Relaxed structures: Nd3InN

In Nd3InN, a fraction x of the Nd atoms was replaced by La. Every composition used one cell of 5 atoms with 3 of these sites, and the atoms and the lattice relaxed.

Nd3InN (Pm-3m), spin-polarized, relaxed in r2SCAN+rVV10 (VASP):
{"group": "Pm-3m", "cell": {"a": 5.045}, "sites": [["In", "1a", 0, 0, 0], ["N", "1b", 0.5, 0.5, 0.5], ["Nd", "3c", 0, 0.5, 0.5]]}

La3InN (Pm-3m), relaxed in r2SCAN+rVV10 (VASP):
{"group": "Pm-3m", "cell": {"a": 5.121}, "sites": [["In", "1a", 0, 0, 0], ["La", "3c", 0, 0.5, 0.5], ["N", "1b", 0.5, 0.5, 0.5]]}
